Triclinic C8H7BrSe2 from first principles

C8H7BrSe2 was derived from C8H7BrO2 (P-1) by replacing O by Se.

Structure relaxed by HSE06+D3 in the program VASP. Relaxed separately: r2SCAN+D3(BJ) (our DFT code).

Computing times, on virtual CPUs of a shared AMD EPYC server
Method | k-points | One run
HSE06+D3 (VASP) | 2×2×2 | not given
r2SCAN+D3(BJ) (our DFT code) | 4×3×3 | 1.9 min on 1 CPU
r2SCAN+D3(BJ)-ATM (our DFT code) | 4×3×3 | 62 s on 1 CPU
TASK (VASP) | 4×3×3 | not given
DD-r2SCANH (VASP) | 2×2×2 | not given
One run is the wall time to compute the 36-atom cell from scratch, at fixed geometry with those k-points, plus any analysis of its bands, orbitals and charges, which differs between methods. One run of DD-r2SCANH (VASP) leaves out the run for its permittivity. Semilocal runs correct the energies, forces and stresses of HSE06+D3 (VASP) for a coarse k-mesh, and a single run's time leaves them out.

An atom moved by 0.9 Å as the cell relaxed, so its bonds may not be those that it was built with. The cell's proportions changed by 28% as it relaxed. The formation energy's elemental references include the Br2 molecule and diamond-cubic C. HSE06+D3 (VASP): In tests on layered crystals, this functional mostly had a layer's own lattice within 1%, but put the layers 2 to 3% too far apart. The HSE06+D3 k-mesh is coarse, which can put its gap about 0.05 eV off.

The crystal is triclinic, P-1 (No. 2), with a = 7.582 Å, b = 8.008 Å, c = 8.408 Å, α = 75.8°, β = 89.3°, γ = 78.6°. Its sites are H 2i (0.209, 0.153, 0.734), 2i (0.358, 0.235, 0.260), 2i (0.375, 0.518, 0.075), 2i (0.225, 0.771, 0.460), 2i (0.887, 0.331, 0.142), 2i (0.720, 0.269, 0.279), 2i (0.054, 0.772, 0.649); C 2i (0.241, 0.489, 0.531), 2i (0.279, 0.336, 0.469), 2i (0.329, 0.352, 0.306), 2i (0.340, 0.511, 0.201), 2i (0.300, 0.661, 0.260), 2i (0.254, 0.651, 0.420), 2i (0.190, 0.501, 0.696), 2i (0.843, 0.322, 0.267); Se 2i (0.162, 0.326, 0.869), 2i (0.263, 0.103, 0.573); Br 2i (0.303, 0.882, 0.115).

At 0 K, rVV10 in our DFT code finds no imaginary vibration at the zone centre. In r2SCAN+D3(BJ) it is unstable against its elements.

Property | Method and value
Band gap (eV) | HSE06+D3 gives 1.74, r2SCAN+D3(BJ) gives 0.95
Formation energy (eV/atom) | r2SCAN+D3(BJ) gives 0.040
Volume per atom (Å³) | HSE06+D3 gives 13.47, r2SCAN+D3(BJ) gives 12.76
Harmonic-mean electron mass (m_e) | HSE06+D3 gives 2.318, r2SCAN+D3(BJ) gives 2.299

In HSE06+D3 the gap is direct; the valence edge is mainly Se p; the conduction edge is mainly C p and Se p. The hybrid DD-r2SCANH in the program VASP disagrees on the band gap, giving 2.68 eV. TASK in the program VASP disagrees on the harmonic-mean electron mass, giving 2.981 m_e. The machine-learned potential MACE-MPA-0+D3(BJ) has no result, as it relaxes the crystal to another structure.